Orthorhombic Sc3HfCo4 from first principles

The starting structure is a calculated one from the Alexandria database (agm005960906).

How was it computed?
We optimised the atoms and lattice with plane-wave PBEsol in VASP, keeping the symmetry. We then ran r2SCAN (VASP) and BEEF-vdW (VASP) on the result. For comparison we relaxed it with the machine-learned potential MACE-MPA-0.

Computing times, on virtual CPUs of a shared Intel Xeon server
Method | k-points | One run
PBEsol (VASP) | 13×9×5 | not given
BEEF-vdW (VASP) | 13×9×5 | not given
r2SCAN (VASP) | 13×9×5 | not given
MACE-MPA-0 | n/a | under 1 s on 1 CPU
PBEsol+DMFT (w2dynamics) | 12×8×4 | 9 min on 16 CPUs
One run is the wall time to compute the 8-atom cell from scratch, at fixed geometry with those k-points, plus any analysis of its bands, orbitals and charges, which differs between methods. DMFT's k-points and times are for primitive cells, which can have fewer atoms, and one run covers its bands and all the iterations of its loop.

BEEF-vdW is a GGA with nonlocal correlation for dispersion forces, fitted with surface chemistry in mind. The density of states is a broadened average over interpolated bands, and can be 20% or more from the value at the Fermi level itself. The spins were started parallel, and another order may lie lower.

What does the calculation predict?
Property | Method and value
Formation energy (eV/atom) | PBEsol gives −0.395, MACE-MPA-0 gives −0.386
Spin moment per atom (μB) | PBEsol gives 0.16, r2SCAN gives 0.20, BEEF-vdW gives 0.18
Volume per atom (Å³) | PBEsol gives 14.71, MACE-MPA-0 gives 15.33
Bulk modulus (GPa) | MACE-MPA-0 gives 126
Density of states at E_F (states/eV per atom) | PBEsol gives 0.52, r2SCAN gives 0.34, BEEF-vdW gives 0.43

It has no band gap in PBEsol, and the states at the Fermi level are mainly Co d. Dynamical mean-field theory (PBEsol+DMFT in w2dynamics; U = 7.3 eV and J = 0.88 eV on Co d) describes the paramagnet at 600 K. Such results depend on U and J. The paramagnet is a Fermi liquid. It has a mass enhancement of 1.5 and no large unscreened d moment.

What is known of its stability?
At 0 K, MACE-MPA-0 finds no imaginary vibration in a supercell of 64 atoms.

Where are the atoms?
The crystal is orthorhombic (Pmmm). Its primitive cell in POSCAR format:
Sc3HfCo4
1.0
-3.0948 0 0
0 -4.3599 0
0 0 8.7236
Sc Co Hf
3 4 1
Direct
0 0 0
0 0.5 0.2466
0 0.5 0.7534
0.5 0.5 0
0.5 0.5 0.5
0.5 0 0.257
0.5 0 0.743
0 0 0.5